Relaxed structures: TiNbAlC

In TiNbAlC, every Ti atom was replaced by Si, Hf or W. Each began in the structure of TiNbAlC, and the atoms and the lattice relaxed within its symmetry.

HfNbAlC (P-3m1), held on the lattice of TiNbAlC, relaxed in PBEsol (ABINIT):
{"group": "P-3m1", "cell": {"a": 3.065, "c": 13.782}, "sites": [["Al", "2d", "1/3", "2/3", 0.7437], ["C", "1a", 0, 0, 0], ["C", "1b", 0, 0, 0.5], ["Hf", "2d", "1/3", "2/3", 0.0923], ["Nb", "2d", "1/3", "2/3", 0.4122]]}
